Relaxed structures: TiMo3S2Te6

In TiMo3S2Te6, every Ti atom was replaced by Zr or Sn. Each began in the structure of TiMo3S2Te6, and the atoms and the lattice relaxed within its symmetry.

TiMo3S2Te6 (P3m1), relaxed in rev-vdW-DF2 (VASP):
{"group": "P3m1", "cell": {"a": 3.458, "c": 27.237}, "sites": [["Mo", "1b", "1/3", "2/3", 0.6105], ["Mo", "1c", "2/3", "1/3", 0.3729], ["Mo", "1c", "2/3", "1/3", 0.872], ["S", "1b", "1/3", "2/3", 0.3201], ["S", "1c", "2/3", "1/3", 0.5576], ["Te", "1b", "1/3", "2/3", 0.4417], ["Te", "1b", "1/3", "2/3", 0.8044], ["Te", "1b", "1/3", "2/3", 0.9399], ["Te", "1c", "2/3", "1/3", 0.0644], ["Te", "1c", "2/3", "1/3", 0.2034], ["Te", "1c", "2/3", "1/3", 0.6792], ["Ti", "1b", "1/3", "2/3", 0.1339]]}

ZrMo3S2Te6 (P3m1), relaxed in rev-vdW-DF2 (VASP):
{"group": "P3m1", "cell": {"a": 3.454, "c": 27.762}, "sites": [["Mo", "1b", "1/3", "2/3", 0.6104], ["Mo", "1c", "2/3", "1/3", 0.3775], ["Mo", "1c", "2/3", "1/3", 0.8673], ["S", "1b", "1/3", "2/3", 0.3257], ["S", "1c", "2/3", "1/3", 0.5585], ["Te", "1b", "1/3", "2/3", 0.4451], ["Te", "1b", "1/3", "2/3", 0.801], ["Te", "1b", "1/3", "2/3", 0.934], ["Te", "1c", "2/3", "1/3", 0.0575], ["Te", "1c", "2/3", "1/3", 0.2112], ["Te", "1c", "2/3", "1/3", 0.6778], ["Zr", "1b", "1/3", "2/3", 0.134]]}

SnMo3S2Te6 (P3m1), unstable to distortion according to a learned potential, relaxed in r2SCAN+rVV10 (VASP):
{"group": "P3m1", "cell": {"a": 3.415, "c": 29.287}, "sites": [["Mo", "1b", "1/3", "2/3", 0.6106], ["Mo", "1c", "2/3", "1/3", 0.386], ["Mo", "1c", "2/3", "1/3", 0.8582], ["S", "1b", "1/3", "2/3", 0.3365], ["S", "1c", "2/3", "1/3", 0.5612], ["Sn", "1b", "1/3", "2/3", 0.1365], ["Te", "1b", "1/3", "2/3", 0.4499], ["Te", "1b", "1/3", "2/3", 0.7953], ["Te", "1b", "1/3", "2/3", 0.9215], ["Te", "1c", "2/3", "1/3", 0.0457], ["Te", "1c", "2/3", "1/3", 0.224], ["Te", "1c", "2/3", "1/3", 0.6746]]}

SnMo3S2Te6 (P3m1), unstable to distortion according to a learned potential, relaxed in rev-vdW-DF2 (VASP):
{"group": "P3m1", "cell": {"a": 3.411, "c": 28.999}, "sites": [["Mo", "1b", "1/3", "2/3", 0.6108], ["Mo", "1c", "2/3", "1/3", 0.3861], ["Mo", "1c", "2/3", "1/3", 0.8579], ["S", "1b", "1/3", "2/3", 0.3359], ["S", "1c", "2/3", "1/3", 0.5606], ["Sn", "1b", "1/3", "2/3", 0.136], ["Te", "1b", "1/3", "2/3", 0.4513], ["Te", "1b", "1/3", "2/3", 0.7938], ["Te", "1b", "1/3", "2/3", 0.9224], ["Te", "1c", "2/3", "1/3", 0.0438], ["Te", "1c", "2/3", "1/3", 0.2254], ["Te", "1c", "2/3", "1/3", 0.676]]}

ZrMo3S2Te6 (P3m1), held on the lattice of TiMo3S2Te6, relaxed in r2SCAN+rVV10 (VASP):
{"group": "P3m1", "cell": {"a": 3.48, "c": 27.42}, "sites": [["Mo", "1b", "1/3", "2/3", 0.6102], ["Mo", "1c", "2/3", "1/3", 0.3759], ["Mo", "1c", "2/3", "1/3", 0.8692], ["S", "1b", "1/3", "2/3", 0.3241], ["S", "1c", "2/3", "1/3", 0.5583], ["Te", "1b", "1/3", "2/3", 0.4434], ["Te", "1b", "1/3", "2/3", 0.803], ["Te", "1b", "1/3", "2/3", 0.9357], ["Te", "1c", "2/3", "1/3", 0.0595], ["Te", "1c", "2/3", "1/3", 0.2091], ["Te", "1c", "2/3", "1/3", 0.6774], ["Zr", "1b", "1/3", "2/3", 0.1342]]}

ZrMo3S2Te6 (P3m1), held on the lattice of TiMo3S2Te6, relaxed in rev-vdW-DF2 (VASP):
{"group": "P3m1", "cell": {"a": 3.457, "c": 27.246}, "sites": [["Mo", "1b", "1/3", "2/3", 0.6105], ["Mo", "1c", "2/3", "1/3", 0.377], ["Mo", "1c", "2/3", "1/3", 0.8678], ["S", "1b", "1/3", "2/3", 0.3244], ["S", "1c", "2/3", "1/3", 0.5578], ["Te", "1b", "1/3", "2/3", 0.4457], ["Te", "1b", "1/3", "2/3", 0.8003], ["Te", "1b", "1/3", "2/3", 0.9356], ["Te", "1c", "2/3", "1/3", 0.0567], ["Te", "1c", "2/3", "1/3", 0.2116], ["Te", "1c", "2/3", "1/3", 0.679], ["Zr", "1b", "1/3", "2/3", 0.1337]]}
